Relaxed structures: SnSi3C2Ge2

A uniaxial stress strained SnSi3C2Ge2 along [010]. Positive strain is tensile. Indices refer to the conventional cell of the ordered crystal (Pmm2). The atoms and the rest of the lattice relaxed, so that the only stress is the imposed one.

SnSi3C2Ge2 (Pmm2), -1.5% uniaxial strain along [010], relaxed in PBEsol (VASP):
{"group": "Pmm2", "cell": {"a": 3.193, "b": 3.725, "c": 10.872}, "sites": [["C", "1b", 0, 0.5, 0.1475], ["C", "1b", 0, 0.5, 0.6127], ["Ge", "1c", 0.5, 0, 0.3733], ["Ge", "1c", 0.5, 0, 0.839], ["Si", "1a", 0, 0, 0.5422], ["Si", "1d", 0.5, 0.5, 0.2413], ["Si", "1d", 0.5, 0.5, 0.7075], ["Sn", "1a", 0, 0, 0.0366]]}

SnSi3C2Ge2 (Pmm2), -0.75% uniaxial strain along [010], relaxed in PBEsol (VASP):
{"group": "Pmm2", "cell": {"a": 3.191, "b": 3.754, "c": 10.832}, "sites": [["C", "1b", 0, 0.5, 0.147], ["C", "1b", 0, 0.5, 0.6126], ["Ge", "1c", 0.5, 0, 0.3729], ["Ge", "1c", 0.5, 0, 0.8386], ["Si", "1a", 0, 0, 0.5427], ["Si", "1d", 0.5, 0.5, 0.2413], ["Si", "1d", 0.5, 0.5, 0.7077], ["Sn", "1a", 0, 0, 0.037]]}

SnSi3C2Ge2 (Pmm2), +0.75% uniaxial strain along [010], relaxed in PBEsol (VASP):
{"group": "Pmm2", "cell": {"a": 3.187, "b": 3.81, "c": 10.747}, "sites": [["C", "1b", 0, 0.5, 0.1461], ["C", "1b", 0, 0.5, 0.6124], ["Ge", "1c", 0.5, 0, 0.3722], ["Ge", "1c", 0.5, 0, 0.8378], ["Si", "1a", 0, 0, 0.5439], ["Si", "1d", 0.5, 0.5, 0.2414], ["Si", "1d", 0.5, 0.5, 0.7082], ["Sn", "1a", 0, 0, 0.038]]}

SnSi3C2Ge2 (Pmm2), +1.5% uniaxial strain along [010], relaxed in PBEsol (VASP):
{"group": "Pmm2", "cell": {"a": 3.183, "b": 3.839, "c": 10.713}, "sites": [["C", "1b", 0, 0.5, 0.1459], ["C", "1b", 0, 0.5, 0.6121], ["Ge", "1c", 0.5, 0, 0.3719], ["Ge", "1c", 0.5, 0, 0.8372], ["Si", "1a", 0, 0, 0.5444], ["Si", "1d", 0.5, 0.5, 0.2416], ["Si", "1d", 0.5, 0.5, 0.7081], ["Sn", "1a", 0, 0, 0.0387]]}

SnSi3C2Ge2 (Pmm2), +1.5% uniaxial strain along [010], other dimensions held, relaxed in PBEsol (VASP):
{"group": "Pmm2", "cell": {"a": 3.189, "b": 3.839, "c": 10.789}, "sites": [["C", "1b", 0, 0.5, 0.1465], ["C", "1b", 0, 0.5, 0.6123], ["Ge", "1c", 0.5, 0, 0.372], ["Ge", "1c", 0.5, 0, 0.837], ["Si", "1a", 0, 0, 0.544], ["Si", "1d", 0.5, 0.5, 0.2416], ["Si", "1d", 0.5, 0.5, 0.7078], ["Sn", "1a", 0, 0, 0.0387]]}
